Relaxed structures: PtPd2Te6

Films of PtPd2Te6 were cut with (10-10), (11-20) or (10-11) faces. Each has the bulk's composition, and bare surfaces. Indices refer to the conventional cell of the ordered crystal (R-3). On the hexagonal axes of the simpler crystal in which Pd and Pt aren't told apart, (10-10) is of the type {11-20} and (11-20) is of the type {10-10}. The in-plane lattice was held at the bulk's, and all atoms relaxed.

PtPd2Te6 (R-3), relaxed in r2SCAN:
{"group": "R-3", "cell": {"a": 7.039, "c": 15.944}, "sites": [["Pd", "6c", 0, 0, 0.3337], ["Pt", "3a", 0, 0, 0], ["Te", "18f", 0.0009, 0.3357, 0.581]]}

The (10-10) surface of PtPd2Te6 (R-3), 8.1 Å film, relaxed in r2SCAN:
36
Lattice="7.0387 0 0 0 15.9422 0 0 0 19.0813" pbc="T T F"
Te 1.016 0.731 6.12
Te 5.937 14.787 6.167
Te 5.956 4.508 6.376
Te 1.378 6.767 6.606
Pd 3.487 15.757 6.556
Te 1.224 11.807 6.657
Pt 3.648 5.555 6.844
Te 5.724 9.181 6.838
Pd 3.488 10.533 6.94
Te 4.714 1.342 8.357
Te 2.286 3.959 8.412
Te 2.237 14.384 8.526
Pd 7.01 15.839 8.47
Pd 0.057 5.442 8.596
Te 4.881 6.93 8.722
Pt 7.031 10.615 8.72
Te 4.791 12.084 8.673
Te 2.227 9.166 8.776
Te 1.293 1.462 10.306
Pt 3.527 0.013 10.362
Te 5.678 3.698 10.359
Te 5.767 14.486 10.409
Pd 3.463 5.186 10.485
Pd 3.548 10.731 10.611
Te 1.283 12.186 10.555
Te 1.233 6.669 10.669
Te 5.844 9.286 10.725
Pd 0.032 0.095 12.141
Te 4.834 1.447 12.243
Pt 6.911 5.074 12.237
Te 2.296 14.763 12.425
Te 2.141 3.861 12.475
Pd 0.033 10.814 12.525
Te 4.602 6.12 12.706
Te 4.621 11.783 12.914
Te 2.503 9.897 12.962

The (10-10) surface of PtPd2Te6 (R-3), 8.1 Å film, relaxed in PBEsol:
36
Lattice="7.0008 0 0 0 15.3043 0 0 0 19.0813" pbc="T T F"
Te 1.049 0.893 6.314
Te 5.921 14.223 6.353
Te 5.872 4.063 6.471
Te 1.258 6.327 6.532
Te 1.199 11.408 6.597
Pd 3.486 15.231 6.641
Te 5.749 8.881 6.679
Pt 3.56 5.176 6.783
Pd 3.488 10.176 6.796
Te 4.701 1.38 8.49
Te 2.283 3.7 8.537
Pd 0.018 5.133 8.603
Te 4.796 6.604 8.611
Te 2.246 8.757 8.617
Pt 7 10.197 8.634
Te 4.743 11.633 8.598
Te 2.252 13.839 8.564
Pd 6.993 15.273 8.587
Pt 3.501 0.006 10.447
Te 1.255 1.445 10.465
Te 5.705 3.599 10.47
Pd 3.482 5.07 10.478
Te 1.218 6.502 10.545
Pd 3.508 10.234 10.495
Te 1.248 11.668 10.517
Te 5.758 13.874 10.483
Te 5.8 8.823 10.591
Pd 0.012 0.027 12.286
Pt 6.941 5.027 12.298
Te 4.752 1.322 12.402
Pd 0.015 10.276 12.44
Te 2.242 3.876 12.549
Te 2.301 14.099 12.484
Te 4.629 6.14 12.61
Te 4.58 11.284 12.728
Te 2.451 9.309 12.768

The (11-20) surface of PtPd2Te6 (R-3), 10.5 Å film, relaxed in r2SCAN:
27
Lattice="6.6888 0.1148 0 -0.8821 9.6706 0 0 0 22.3451" pbc="T T F"
Te 2.907 2.359 6.598
Te 0.427 5.512 6.583
Te 4.568 8.819 6.587
Pd 5.28 1.627 7.61
Pt 2.784 4.817 7.614
Pd 0.252 7.981 7.615
Te 5.249 4.185 8.345
Te 2.742 7.365 8.346
Te 1.06 0.864 8.401
Te 4.301 0.804 10.234
Te 1.79 4.006 10.206
Te 5.92 7.3 10.243
Pt 0 0 11.173
Pd 4.175 3.294 11.173
Pd 1.632 6.492 11.172
Te -0.114 2.485 12.103
Te 4.016 5.779 12.139
Te 1.506 8.981 12.111
Te 4.747 8.921 13.944
Te 3.065 2.42 13.999
Te 0.558 5.601 14
Pd 5.555 1.804 14.73
Pt 3.022 4.968 14.731
Pd 0.527 8.159 14.735
Te 2.9 7.426 15.747
Te 1.238 0.966 15.758
Te 5.38 4.273 15.762

The (11-20) surface of PtPd2Te6 (R-3), 10.5 Å film, relaxed in PBEsol:
27
Lattice="6.5086 -0.0001 0 -1.0215 9.5042 0 0 0 22.3451" pbc="T T F"
Te 2.865 2.314 6.649
Te 0.388 5.46 6.636
Te 4.374 8.638 6.65
Pd 5.181 1.562 7.694
Pt 2.696 4.732 7.695
Pd 0.18 7.88 7.699
Te 5.106 4.066 8.502
Te 2.603 7.233 8.508
Te 1.074 0.874 8.552
Te 4.155 0.714 10.194
Te 1.662 3.887 10.177
Te 5.631 7.047 10.197
Pt 0 0 11.173
Pd 4.007 3.165 11.176
Pd 1.48 6.339 11.169
Te -0.144 2.458 12.148
Te 3.825 5.617 12.168
Te 1.332 8.79 12.151
Te 2.884 2.271 13.837
Te 0.381 5.439 13.843
Te 4.413 8.63 13.793
Pd 5.307 1.624 14.646
Pt 2.791 4.772 14.65
Pd 0.306 7.942 14.651
Te 1.113 0.866 15.695
Te 5.099 4.044 15.71
Te 2.622 7.19 15.697

The (10-11) surface of PtPd2Te6 (R-3), 11.3 Å film, relaxed in r2SCAN:
18
Lattice="6.6888 -0.0924 0 -2.9034 6.0266 0 0 0 23.3891" pbc="T T F"
Te -0.072 5.718 6.688
Pd 5.112 0.816 7.228
Te 0.779 2.017 7.472
Te 4.191 3.022 8.332
Pt -0.185 4.266 8.937
Te 2.173 5.397 9.372
Te 1.707 0.357 10.318
Pd 4.053 1.586 10.681
Te -0.317 2.926 11.236
Te 3.044 3.683 12.153
Pd -1.326 5.024 12.708
Te 3.923 0.226 13.071
Te 0.553 1.212 14.018
Pt 2.911 2.344 14.453
Te -1.465 3.587 15.057
Te 1.947 4.592 15.917
Pd -2.386 5.793 16.161
Te 2.798 0.891 16.701

The (10-11) surface of PtPd2Te6 (R-3), 11.3 Å film, relaxed in PBEsol:
18
Lattice="6.5086 0.0001 0 -2.7435 5.9021 0 0 0 23.3891" pbc="T T F"
Te 0.088 5.573 6.71
Pd 5.086 0.817 7.225
Te 0.89 1.971 7.498
Te 4.142 2.988 8.367
Pt -0.068 4.166 8.956
Te 2.269 5.322 9.398
Te 1.661 0.375 10.318
Pd 3.989 1.605 10.692
Te -0.226 2.862 11.257
Te 2.969 3.692 12.132
Pd -1.245 4.948 12.697
Te 3.827 0.277 13.071
Te 0.475 1.232 13.991
Pt 2.812 2.388 14.433
Te -1.398 3.565 15.022
Te 1.854 4.582 15.891
Pd -2.343 5.736 16.164
Te 2.655 0.981 16.679
